Relaxed structures: Au5Cu3

One point defect at a time was put into Au5Cu3: Cu vacancy (next to 10 Au and 2 Cu); Au vacancy (site 2 of 3). The perfect cell has 32 atoms. Its lattice was held, and the atoms relaxed.

Au5Cu3 (Cmmm), relaxed in r2SCAN:
{"group": "Cmmm", "cell": {"a": 7.536, "b": 8.183, "c": 3.987}, "sites": [["Au", "2b", 0, 0.5, 0], ["Au", "4e", 0.25, 0.25, 0], ["Au", "4h", 0.2258, 0, 0.5], ["Cu", "2a", 0, 0, 0], ["Cu", "4j", 0, 0.2572, 0.5]]}

Au5Cu3 (Cmmm), relaxed in PBEsol:
{"group": "Cmmm", "cell": {"a": 7.607, "b": 8.062, "c": 3.908}, "sites": [["Au", "2b", 0, 0.5, 0], ["Au", "4e", 0.25, 0.25, 0], ["Au", "4h", 0.2289, 0, 0.5], ["Cu", "2a", 0, 0, 0], ["Cu", "4j", 0, 0.2548, 0.5]]}

Au5Cu3 (Cmmm), relaxed in r2SCAN+D4:
{"group": "Cmmm", "cell": {"a": 7.504, "b": 8.153, "c": 3.973}, "sites": [["Au", "2b", 0, 0.5, 0], ["Au", "4e", 0.25, 0.25, 0], ["Au", "4h", 0.2261, 0, 0.5], ["Cu", "2a", 0, 0, 0], ["Cu", "4j", 0, 0.2571, 0.5]]}

A neutral Cu vacancy (next to 10 Au and 2 Cu) in Au5Cu3 (Cmmm), 32-atom cell, relaxed in r2SCAN:
{"group": "Fmm2", "cell": {"a": 7.974, "b": 15.071, "c": 16.366}, "sites": [["Au", "8b", 0.25, 0.25, 0.2509], ["Au", "8c", 0, 0.1112, 0.2521], ["Au", "8c", 0, 0.1135, 0.7502], ["Au", "8c", 0, 0.1367, 0.4996], ["Au", "8c", 0, 0.1367, 0.9992], ["Au", "8d", 0.2485, 0, 0.5001], ["Au", "16e", 0.2479, 0.1229, 0.3749], ["Au", "16e", 0.2493, 0.1256, 0.125], ["Cu", "4a", 0, 0, 0.1236], ["Cu", "4a", 0, 0, 0.6207], ["Cu", "4a", 0, 0, 0.8786], ["Cu", "8b", 0.25, 0.25, 0.499], ["Cu", "8c", 0, 0.2487, 0.3715], ["Cu", "8c", 0, 0.2499, 0.1287], ["Cu", "8d", 0.2484, 0, 0.7486]]}

A neutral Cu vacancy (next to 10 Au and 2 Cu) in Au5Cu3 (Cmmm), 32-atom cell, relaxed in PBEsol:
{"group": "Fmm2", "cell": {"a": 7.816, "b": 15.214, "c": 16.123}, "sites": [["Au", "8b", 0.25, 0.25, 0.2508], ["Au", "8c", 0, 0.1126, 0.2517], ["Au", "8c", 0, 0.1151, 0.7503], ["Au", "8c", 0, 0.1348, 0.9992], ["Au", "8c", 0, 0.1351, 0.4996], ["Au", "8d", 0.2477, 0, 0.4999], ["Au", "16e", 0.2477, 0.1231, 0.3748], ["Au", "16e", 0.2493, 0.1255, 0.125], ["Cu", "4a", 0, 0, 0.1239], ["Cu", "4a", 0, 0, 0.6221], ["Cu", "4a", 0, 0, 0.8774], ["Cu", "8b", 0.25, 0.25, 0.4992], ["Cu", "8c", 0, 0.2491, 0.3728], ["Cu", "8c", 0, 0.2499, 0.1274], ["Cu", "8d", 0.2482, 0, 0.7488]]}

A neutral Cu vacancy (next to 10 Au and 2 Cu) in Au5Cu3 (Cmmm), 32-atom cell, relaxed in r2SCAN+D4:
{"group": "Fmm2", "cell": {"a": 7.946, "b": 15.007, "c": 16.307}, "sites": [["Au", "8b", 0.25, 0.25, 0.2511], ["Au", "8c", 0, 0.1111, 0.2522], ["Au", "8c", 0, 0.1138, 0.7503], ["Au", "8c", 0, 0.1364, 0.9991], ["Au", "8c", 0, 0.1366, 0.4995], ["Au", "8d", 0.248, 0, 0.5002], ["Au", "16e", 0.2474, 0.1225, 0.3748], ["Au", "16e", 0.2493, 0.1257, 0.125], ["Cu", "4a", 0, 0, 0.1233], ["Cu", "4a", 0, 0, 0.6209], ["Cu", "4a", 0, 0, 0.8786], ["Cu", "8b", 0.25, 0.25, 0.4988], ["Cu", "8c", 0, 0.2489, 0.3715], ["Cu", "8c", 0, 0.2499, 0.1287], ["Cu", "8d", 0.2481, 0, 0.7486]]}

A neutral Au vacancy (site 2 of 3) in Au5Cu3 (Cmmm), 32-atom cell, relaxed in r2SCAN:
{"group": "C2/m", "cell": {"a": 15.071, "b": 7.974, "c": 11.124, "beta": 132.64}, "sites": [["Au", "2b", 0, 0.5, 0], ["Au", "2c", 0, 0, 0.5], ["Au", "2d", 0, 0.5, 0.5], ["Au", "4i", 0.2377, 0, 0.2365], ["Au", "4i", 0.2467, 0, 0.9969], ["Au", "4i", 0.2475, 0, 0.4954], ["Au", "4i", 0.2499, 0, 0.7481], ["Au", "8j", 0.1089, 0.2462, 0.2428], ["Au", "8j", 0.1136, 0.2528, 0.7499], ["Cu", "4i", 0.0011, 0.5, 0.2498], ["Cu", "4i", 0.0011, 0, 0.7514], ["Cu", "8j", 0.1275, 0.2487, 0.0077], ["Cu", "8j", 0.1293, 0.2516, 0.507]]}

A neutral Au vacancy (site 2 of 3) in Au5Cu3 (Cmmm), 32-atom cell, relaxed in PBEsol:
{"group": "C2/m", "cell": {"a": 15.214, "b": 7.816, "c": 11.084, "beta": 133.34}, "sites": [["Au", "2b", 0, 0.5, 0], ["Au", "2c", 0, 0, 0.5], ["Au", "2d", 0, 0.5, 0.5], ["Au", "4i", 0.0013, 0, 0.7613], ["Au", "4i", 0.0019, 0.5, 0.2516], ["Au", "4i", 0.2483, 0, 0.4967], ["Au", "4i", 0.2496, 0.5, 0.9977], ["Au", "8j", 0.1321, 0.2451, 0.2425], ["Au", "8j", 0.1348, 0.2477, 0.75], ["Cu", "4i", 0.2483, 0.5, 0.2496], ["Cu", "4i", 0.2497, 0, 0.2484], ["Cu", "8j", 0.121, 0.2479, 0.9948], ["Cu", "8j", 0.1237, 0.2486, 0.4955]]}

A neutral Au vacancy (site 2 of 3) in Au5Cu3 (Cmmm), 32-atom cell, relaxed in r2SCAN+D4:
{"group": "C2/m", "cell": {"a": 15.007, "b": 7.946, "c": 11.081, "beta": 132.62}, "sites": [["Au", "2b", 0, 0.5, 0], ["Au", "2c", 0, 0, 0.5], ["Au", "2d", 0, 0.5, 0.5], ["Au", "4i", 0.2376, 0, 0.2362], ["Au", "4i", 0.2475, 0, 0.9972], ["Au", "4i", 0.2475, 0, 0.4955], ["Au", "4i", 0.25, 0.5, 0.2519], ["Au", "8j", 0.109, 0.246, 0.2427], ["Au", "8j", 0.1138, 0.2526, 0.7499], ["Cu", "4i", 0.0013, 0.5, 0.2501], ["Cu", "4i", 0.0017, 0, 0.7528], ["Cu", "8j", 0.1271, 0.2476, 0.0075], ["Cu", "8j", 0.1293, 0.2516, 0.507]]}
